Relaxed structures: CaMg2Bi2

A uniaxial stress strained CaMg2Bi2 along [11-20]. Positive strain is tensile. The atoms and the rest of the lattice relaxed, so that the only stress is the imposed one.

CaMg2Bi2 (P-3m1), -1.5% uniaxial strain along [11-20], relaxed in PBEsol (Quantum ESPRESSO):
{"group": "C2/m", "cell": {"a": 8.237, "b": 4.663, "c": 7.616, "beta": 90.2}, "sites": [["Bi", "4i", 0.1667, 0.5, 0.763], ["Ca", "2a", 0, 0, 0], ["Mg", "4i", 0.1651, 0.5, 0.3717]]}

CaMg2Bi2 (P-3m1), -3% uniaxial strain along [11-20], relaxed in PBEsol (Quantum ESPRESSO):
{"group": "C2/m", "cell": {"a": 8.274, "b": 4.592, "c": 7.647, "beta": 90.4}, "sites": [["Bi", "4i", 0.1672, 0.5, 0.7627], ["Ca", "2a", 0, 0, 0], ["Mg", "4i", 0.1628, 0.5, 0.373]]}

CaMg2Bi2 (P-3m1), -4.5% uniaxial strain along [11-20], relaxed in PBEsol (Quantum ESPRESSO):
{"group": "C2/m", "cell": {"a": 8.314, "b": 4.521, "c": 7.677, "beta": 90.62}, "sites": [["Bi", "4i", 0.1677, 0.5, 0.7623], ["Ca", "2a", 0, 0, 0], ["Mg", "4i", 0.1604, 0.5, 0.3742]]}

CaMg2Bi2 (P-3m1), -4.5% uniaxial strain along [11-20], relaxed in WC (SIESTA):
{"group": "C2/m", "cell": {"a": 8.374, "b": 4.553, "c": 7.696, "beta": 90.6}, "sites": [["Bi", "4i", 0.1676, 0.5, 0.7643], ["Ca", "2a", 0, 0, 0], ["Mg", "4i", 0.1604, 0.5, 0.374]]}

CaMg2Bi2 (P-3m1), -4.5% uniaxial strain along [11-20], other dimensions held, relaxed in PBEsol (Quantum ESPRESSO):
{"group": "C2/m", "cell": {"a": 8.2, "b": 4.521, "c": 7.588, "beta": 90.0}, "sites": [["Bi", "4i", 0.1675, 0.5, 0.7637], ["Ca", "2a", 0, 0, 0], ["Mg", "4i", 0.1613, 0.5, 0.3736]]}
